Relaxed structures: In3Al4As4Bi3

Hydrostatic pressure was applied to In3Al4As4Bi3. The atoms and the lattice relaxed at each pressure.

In3Al4As4Bi3 (R3m), at 1 GPa, relaxed in r2SCAN (VASP):
{"group": "R3m", "cell": {"a": 4.314, "c": 74.438}, "sites": [["Al", "3a", 0, 0, 0.2824], ["Al", "3a", 0, 0, 0.4301], ["Al", "3a", 0, 0, 0.5737], ["Al", "3a", 0, 0, 0.9913], ["As", "3a", 0, 0, 0.2495], ["As", "3a", 0, 0, 0.5409], ["As", "3a", 0, 0, 0.8273], ["As", "3a", 0, 0, 0.9584], ["Bi", "3a", 0, 0, 0.1101], ["Bi", "3a", 0, 0, 0.3936], ["Bi", "3a", 0, 0, 0.6713], ["In", "3a", 0, 0, 0.149], ["In", "3a", 0, 0, 0.7097], ["In", "3a", 0, 0, 0.8627]]}

In3Al4As4Bi3 (R3m), at 1 GPa, relaxed in PBEsol (VASP):
{"group": "R3m", "cell": {"a": 4.304, "c": 74.209}, "sites": [["Al", "3a", 0, 0, 0.0088], ["Al", "3a", 0, 0, 0.4262], ["Al", "3a", 0, 0, 0.5698], ["Al", "3a", 0, 0, 0.7175], ["As", "3a", 0, 0, 0.0418], ["As", "3a", 0, 0, 0.1727], ["As", "3a", 0, 0, 0.4592], ["As", "3a", 0, 0, 0.7507], ["Bi", "3a", 0, 0, 0.3286], ["Bi", "3a", 0, 0, 0.6064], ["Bi", "3a", 0, 0, 0.8898], ["In", "3a", 0, 0, 0.1373], ["In", "3a", 0, 0, 0.2903], ["In", "3a", 0, 0, 0.8509]]}

In3Al4As4Bi3 (R3m), at 2 GPa, relaxed in r2SCAN (VASP):
{"group": "R3m", "cell": {"a": 4.289, "c": 74.049}, "sites": [["Al", "3a", 0, 0, 0.0088], ["Al", "3a", 0, 0, 0.4262], ["Al", "3a", 0, 0, 0.5698], ["Al", "3a", 0, 0, 0.7175], ["As", "3a", 0, 0, 0.0417], ["As", "3a", 0, 0, 0.1727], ["As", "3a", 0, 0, 0.4591], ["As", "3a", 0, 0, 0.7505], ["Bi", "3a", 0, 0, 0.3287], ["Bi", "3a", 0, 0, 0.6063], ["Bi", "3a", 0, 0, 0.8899], ["In", "3a", 0, 0, 0.1373], ["In", "3a", 0, 0, 0.2904], ["In", "3a", 0, 0, 0.851]]}

In3Al4As4Bi3 (R3m), at 2 GPa, relaxed in PBEsol (VASP):
{"group": "R3m", "cell": {"a": 4.279, "c": 73.806}, "sites": [["Al", "3a", 0, 0, 0.2825], ["Al", "3a", 0, 0, 0.4302], ["Al", "3a", 0, 0, 0.5738], ["Al", "3a", 0, 0, 0.9912], ["As", "3a", 0, 0, 0.2493], ["As", "3a", 0, 0, 0.5409], ["As", "3a", 0, 0, 0.8273], ["As", "3a", 0, 0, 0.9581], ["Bi", "3a", 0, 0, 0.1103], ["Bi", "3a", 0, 0, 0.3937], ["Bi", "3a", 0, 0, 0.6714], ["In", "3a", 0, 0, 0.1491], ["In", "3a", 0, 0, 0.7096], ["In", "3a", 0, 0, 0.8627]]}

In3Al4As4Bi3 (R3m), at 4 GPa, relaxed in r2SCAN (VASP):
{"group": "R3m", "cell": {"a": 4.244, "c": 73.351}, "sites": [["Al", "3a", 0, 0, 0.0088], ["Al", "3a", 0, 0, 0.4261], ["Al", "3a", 0, 0, 0.5698], ["Al", "3a", 0, 0, 0.7175], ["As", "3a", 0, 0, 0.0418], ["As", "3a", 0, 0, 0.1727], ["As", "3a", 0, 0, 0.459], ["As", "3a", 0, 0, 0.7506], ["Bi", "3a", 0, 0, 0.3287], ["Bi", "3a", 0, 0, 0.6062], ["Bi", "3a", 0, 0, 0.8898], ["In", "3a", 0, 0, 0.1373], ["In", "3a", 0, 0, 0.2904], ["In", "3a", 0, 0, 0.851]]}

In3Al4As4Bi3 (R3m), at 4 GPa, relaxed in PBEsol (VASP):
{"group": "R3m", "cell": {"a": 4.233, "c": 73.083}, "sites": [["Al", "3a", 0, 0, 0.2825], ["Al", "3a", 0, 0, 0.4302], ["Al", "3a", 0, 0, 0.574], ["Al", "3a", 0, 0, 0.9911], ["As", "3a", 0, 0, 0.2493], ["As", "3a", 0, 0, 0.5409], ["As", "3a", 0, 0, 0.8273], ["As", "3a", 0, 0, 0.958], ["Bi", "3a", 0, 0, 0.1103], ["Bi", "3a", 0, 0, 0.3938], ["Bi", "3a", 0, 0, 0.6714], ["In", "3a", 0, 0, 0.1491], ["In", "3a", 0, 0, 0.7095], ["In", "3a", 0, 0, 0.8627]]}
